Relaxed structures: YbOCl

A uniaxial stress strained YbOCl along [11-20]. Positive strain is tensile. The atoms and the rest of the lattice relaxed, so that the only stress is the imposed one.

YbOCl (R-3m), relaxed in HSE06+D3 (VASP):
{"group": "R-3m", "cell": {"a": 3.684, "c": 27.906}, "sites": [["Cl", "6c", 0, 0, 0.3891], ["O", "6c", 0, 0, 0.1963], ["Yb", "6c", 0, 0, 0.117]]}

YbOCl (R-3m), relaxed in rev-vdW-DF2 (VASP):
{"group": "R-3m", "cell": {"a": 3.697, "c": 27.631}, "sites": [["Cl", "6c", 0, 0, 0.3872], ["O", "6c", 0, 0, 0.1968], ["Yb", "6c", 0, 0, 0.1161]]}

YbOCl (R-3m), relaxed in r2SCAN+D3(BJ) (VASP):
{"group": "R-3m", "cell": {"a": 3.682, "c": 27.555}, "sites": [["Cl", "6c", 0, 0, 0.3874], ["O", "6c", 0, 0, 0.1968], ["Yb", "6c", 0, 0, 0.1162]]}

YbOCl (R-3m), -1% uniaxial strain along [11-20], relaxed in HSE06+D3 (VASP):
{"group": "C2/m", "cell": {"a": 6.403, "b": 3.648, "c": 9.574, "beta": 102.79}, "sites": [["Cl", "4i", 0.1097, 0.5, 0.8324], ["O", "4i", 0.1947, 0, 0.5887], ["Yb", "4i", 0.1175, 0, 0.3511]]}

YbOCl (R-3m), -1% uniaxial strain along [11-20], relaxed in rev-vdW-DF2 (VASP):
{"group": "C2/m", "cell": {"a": 6.425, "b": 3.66, "c": 9.475, "beta": 102.98}, "sites": [["Cl", "4i", 0.112, 0.5, 0.8385], ["O", "4i", 0.1952, 0, 0.5903], ["Yb", "4i", 0.1164, 0, 0.348]]}

YbOCl (R-3m), -1% uniaxial strain along [11-20], relaxed in r2SCAN+D3(BJ) (VASP):
{"group": "C2/m", "cell": {"a": 6.399, "b": 3.645, "c": 9.447, "beta": 102.95}, "sites": [["Cl", "4i", 0.1117, 0.5, 0.8382], ["O", "4i", 0.1952, 0, 0.5902], ["Yb", "4i", 0.1166, 0, 0.3483]]}

YbOCl (R-3m), -2% uniaxial strain along [11-20], relaxed in HSE06+D3 (VASP):
{"group": "C2/m", "cell": {"a": 6.424, "b": 3.611, "c": 9.592, "beta": 102.72}, "sites": [["Cl", "4i", 0.1089, 0.5, 0.8328], ["O", "4i", 0.1932, 0, 0.5886], ["Yb", "4i", 0.1178, 0, 0.3509]]}

YbOCl (R-3m), -2% uniaxial strain along [11-20], relaxed in rev-vdW-DF2 (VASP):
{"group": "C2/m", "cell": {"a": 6.447, "b": 3.623, "c": 9.495, "beta": 102.9}, "sites": [["Cl", "4i", 0.1111, 0.5, 0.8388], ["O", "4i", 0.1935, 0, 0.5901], ["Yb", "4i", 0.1168, 0, 0.3479]]}

YbOCl (R-3m), -2% uniaxial strain along [11-20], relaxed in r2SCAN+D3(BJ) (VASP):
{"group": "C2/m", "cell": {"a": 6.421, "b": 3.609, "c": 9.467, "beta": 102.89}, "sites": [["Cl", "4i", 0.1109, 0.5, 0.8385], ["O", "4i", 0.1936, 0, 0.5901], ["Yb", "4i", 0.1169, 0, 0.3482]]}

YbOCl (R-3m), -3% uniaxial strain along [11-20], relaxed in HSE06+D3 (VASP):
{"group": "C2/m", "cell": {"a": 6.446, "b": 3.574, "c": 9.619, "beta": 102.64}, "sites": [["Cl", "4i", 0.1078, 0.5, 0.8329], ["O", "4i", 0.1915, 0, 0.5884], ["Yb", "4i", 0.1182, 0, 0.3509]]}

YbOCl (R-3m), -3% uniaxial strain along [11-20], relaxed in rev-vdW-DF2 (VASP):
{"group": "C2/m", "cell": {"a": 6.469, "b": 3.586, "c": 9.518, "beta": 102.85}, "sites": [["Cl", "4i", 0.1105, 0.5, 0.839], ["O", "4i", 0.1919, 0, 0.5899], ["Yb", "4i", 0.117, 0, 0.3478]]}

YbOCl (R-3m), -3% uniaxial strain along [11-20], relaxed in r2SCAN+D3(BJ) (VASP):
{"group": "C2/m", "cell": {"a": 6.443, "b": 3.572, "c": 9.488, "beta": 102.84}, "sites": [["Cl", "4i", 0.1103, 0.5, 0.8388], ["O", "4i", 0.192, 0, 0.5899], ["Yb", "4i", 0.1171, 0, 0.3481]]}

YbOCl (R-3m), -3% uniaxial strain along [11-20], other dimensions held, relaxed in HSE06+D3 (VASP):
{"group": "C2/m", "cell": {"a": 6.382, "b": 3.574, "c": 9.56, "beta": 102.86}, "sites": [["Cl", "4i", 0.1114, 0.5, 0.8362], ["O", "4i", 0.1933, 0, 0.5891], ["Yb", "4i", 0.1165, 0, 0.3493]]}

YbOCl (R-3m), -3% uniaxial strain along [11-20], other dimensions held, relaxed in rev-vdW-DF2 (VASP):
{"group": "C2/m", "cell": {"a": 6.403, "b": 3.586, "c": 9.454, "beta": 103.05}, "sites": [["Cl", "4i", 0.1137, 0.5, 0.8424], ["O", "4i", 0.1936, 0, 0.5907], ["Yb", "4i", 0.1155, 0, 0.3462]]}

YbOCl (R-3m), -3% uniaxial strain along [11-20], other dimensions held, relaxed in r2SCAN+D3(BJ) (VASP):
{"group": "C2/m", "cell": {"a": 6.378, "b": 3.572, "c": 9.428, "beta": 103.03}, "sites": [["Cl", "4i", 0.1135, 0.5, 0.842], ["O", "4i", 0.1937, 0, 0.5906], ["Yb", "4i", 0.1156, 0, 0.3465]]}
